Monoclinic KLiTaNbO6 from first principles

This crystal was modelled from Li2TaNbO6 (C2; itself made from LiNbO3 by substitution) by replacing 50% of the Li by Ag in an ordered pattern, then replacing Ag by K.

We optimised the atoms and lattice with plane-wave PBE in VASP, keeping the symmetry. We then ran the hybrid HSE06@PBE (GPAW) and r2SCAN (GPAW) on the result. For comparison we relaxed it with the machine-learned potential MACE-MPA-0.

Computing times, on virtual CPUs of a shared server
Method | k-points | One run
PBE (VASP) | 6×6×5 | not given
r2SCAN (GPAW) | 6×6×5 | 6.6 min on 8 CPUs
HSE06@PBE (GPAW) | 3×3×3 | 94 s on 4 CPUs
MACE-MPA-0 | n/a | under 1 s on 1 CPU
One run is the wall time to compute the 10-atom cell from scratch, at fixed geometry with those k-points, plus any analysis of its bands, orbitals and charges, which differs between methods.

Property | Method and value
Band gap (eV) | PBE gives 3.69, HSE06@PBE gives 5.66, r2SCAN gives 4.13
Formation energy (eV/atom) | PBE gives −2.592, MACE-MPA-0 gives −2.675
Volume per atom (Å³) | PBE gives 14.30, MACE-MPA-0 gives 14.61
Highest TO phonon at Γ (cm⁻¹) | PBE gives 749, MACE-MPA-0 gives 748

In PBE the gap is indirect; the valence edge is mainly O p; the conduction edge is mainly Nb d.

At 0 K, PBE finds no imaginary vibration at the zone centre, though MACE-MPA-0 finds it unstable against strain.

data_KLiTaNbO6
_symmetry_space_group_name_H-M 'C2'
_symmetry_Int_Tables_number 5
_cell_length_a 5.307
_cell_length_b 9.683
_cell_length_c 5.567
_cell_angle_alpha 90
_cell_angle_beta 91.68
_cell_angle_gamma 90
loop_
_atom_site_label
_atom_site_fract_x
_atom_site_fract_y
_atom_site_fract_z
K1 0 0.5662 0.5
Li1 0 0.2692 0.5
O1 0.1201 0.0194 0.192
O2 0.2366 0.7383 0.2189
O3 0.2277 0.3045 0.216
Nb1 0 0.8589 0
Ta1 0 0.1815 0

Ta has 6 O at 1.96 to 2.06 Å; Nb has 6 O at 1.98 to 2.08 Å.